Relaxed structures: HfZr2TiO8

One point defect at a time was put into HfZr2TiO8: Zr vacancy; Hf interstitial. The perfect cell has 24 atoms. Its lattice was held, and the atoms relaxed.

A neutral Hf interstitial in HfZr2TiO8 (I-42m), 24-atom cell, relaxed in r2SCAN (VASP):
25
Lattice="-2.5166 2.5166 5.1987 2.5166 -2.5166 5.1987 5.0331 5.0331 0" pbc="T T T"
Ti 4.925 5.041 0.158
O 1.367 1.221 1.408
O 3.694 3.762 1.539
Zr 2.517 0 2.832
Zr 2.517 5.033 2.753
O -0.942 1.07 3.653
O 4.042 1.126 3.668
O 6.024 3.908 3.668
O 0.942 3.963 3.653
O 1.531 1.407 4.115
O 3.541 3.664 4.145
Hf 0 2.517 5.148
Hf 5.134 0.23 5.194
Hf 4.933 4.803 5.194
Ti 2.624 2.508 5.357
O 1.379 3.813 6.213
O 3.654 6.253 6.213
O 3.753 1.291 6.295
O 6.313 3.742 6.295
O 1.149 1.295 6.606
O 3.856 3.788 6.737
Zr 2.517 0 7.546
Zr 2.517 5.033 7.719
O 0.985 1.109 9.313
O 4.009 3.886 9.343

A neutral Hf interstitial in HfZr2TiO8 (I-42m), 24-atom cell, relaxed in PBEsol (VASP):
25
Lattice="-2.5068 2.5068 5.1699 2.5068 -2.5068 5.1699 5.0136 5.0136 0" pbc="T T T"
O 1.402 1.267 1.398
O 3.655 3.718 1.518
Zr 2.507 5.014 2.73
Zr 2.507 0 2.811
O -0.969 1.1 3.656
O 3.977 1.169 3.686
O 6.05 3.844 3.686
O 0.969 3.914 3.656
O 1.479 1.361 4.1
O 3.555 3.674 4.098
Hf 0 2.507 5.135
Hf 5.082 0.214 5.173
Hf 4.945 4.8 5.173
Ti 2.632 2.494 5.26
Ti 7.396 2.52 5.26
O 1.397 3.756 6.196
O 3.617 6.271 6.196
O 3.716 1.32 6.279
O 6.311 3.693 6.279
O 1.105 1.24 6.567
O 3.866 3.803 6.688
Zr 2.507 0 7.501
Zr 2.507 5.014 7.661
O 1.028 1.146 9.27
O 3.965 3.847 9.268
